Fe4CoPt2Ni (R3m)

The starting structure is that of CoFe (Pm-3m), with 1/2 of the Co replaced by Pt and 1/4 of the Co replaced by Ni in one ordered arrangement.

Structure relaxed by LDA in the program VASP. Also run on that structure: r2SCAN (VASP). Relaxed separately: the machine-learned potential MACE-MPA-0.

Computing times, on virtual CPUs of a shared server
Method | k-points | One run
LDA (VASP) | 11×11×11 | 3 min on 12 CPUs
r2SCAN (VASP) | 11×11×11 | 13 min on 16 CPUs
MACE-MPA-0 | n/a | under 1 s on 1 CPU
One run is the wall time to compute the 8-atom cell from scratch, at fixed geometry with those k-points, plus any analysis of its bands, orbitals and charges, which differs between methods.

A machine-learned potential finds that this structure, once disturbed, distorts and gains at least 91 meV per atom. The density of states is a broadened average over interpolated bands, and can be 20% or more from the value at the Fermi level itself. The spins were started parallel, and another order may lie lower.

The crystal is trigonal (R3m). Its primitive cell in extended XYZ format, in Å:
8
Lattice="4.056 0 0 -2.028 -3.5126 0 0 2.3417 -6.7387" pbc="T T T"
Fe 0 0 -0.463
Fe 0 0 -5.024
Fe 0 -2.342 -2.953
Fe 2.028 -1.171 -1.691
Co 0 0 -2.742
Ni 0 -2.342 -0.581
Pt 2.028 1.171 -5.901
Pt 2.028 -1.171 -4.23

Method | Formation energy (eV/atom) | Spin moment per atom (μB) | Volume per atom (Å³) | Density of states at E_F (states/eV per atom)
LDA | 0.070 | 1.73 | 12.00 | 1.03
MACE-MPA-0 | −0.035 | n/a | 13.14 | n/a
r2SCAN | n/a | 1.92 | n/a | 0.85

It has no band gap in LDA.

At 0 K, MACE-MPA-0 finds it unstable against strain. In LDA it is unstable against its elements.